Crystal record: KRuHf2O6 (C2/m)

This crystal was built from KBiZr2O6 (C2/m; itself made from NaBiTi2O6 by substitution) by replacing Zr by Hf, then replacing Bi by Ru.

Method
Structure relaxed by PBE in a DFT program. Also run on that structure: r2SCAN. Relaxed separately: the machine-learned potential MACE-MPA-0.

Computing times, on virtual CPUs of a shared Intel Xeon (Granite Rapids) server
Method | k-points | One run
PBE | 6×6×6 | 2.6 min on 2 CPUs
r2SCAN | 6×6×6 | 3.2 min on 2 CPUs
MACE-MPA-0 | n/a | under 1 s on 1 CPU
One run is the wall time to compute the 10-atom cell from scratch, at fixed geometry with those k-points, plus any analysis of its bands, orbitals and charges, which differs between methods.

A machine-learned potential finds that this structure, once disturbed, distorts and gains at least 84 meV per atom. The density of states is a broadened average over interpolated bands, and can be 20% or more from the value at the Fermi level itself. Bulk KRuHf2O6 was computed with parallel spins. At its relaxed geometry under PBE, the lower of two antiparallel starts ends about 20 meV per magnetic atom higher, and no other order was tried.

Structure
Monoclinic, C2/m (No. 12), with a = 11.260 Å, b = 5.698 Å, c = 5.367 Å, β = 117.3°
O 4i (0.1195, 0, 0.812), 8j (0.1336, 0.242, 0.281)
K 2d (0, 1/2, 1/2)
Hf 4i (0.2208, 0, 0.609)
Ru 2a (0, 0, 0)

Stability
At 0 K, MACE-MPA-0 finds it unstable, with imaginary vibration at the zone centre (down to 84i cm⁻¹).

Properties
Property | Method and value
Band gap (eV) | PBE gives 0.00, r2SCAN gives 0.32
Formation energy (eV/atom) | PBE gives −2.325, MACE-MPA-0 gives −2.507
Spin moment per atom (μB) | PBE gives 0.10, r2SCAN gives 0.10
Volume per atom (Å³) | PBE gives 15.29, MACE-MPA-0 gives 14.99
Bulk modulus (GPa) | MACE-MPA-0 gives 74
Density of states at E_F (states/eV per atom) | PBE gives 0.40

It has no band gap in PBE, and the states at the Fermi level are mainly Ru d.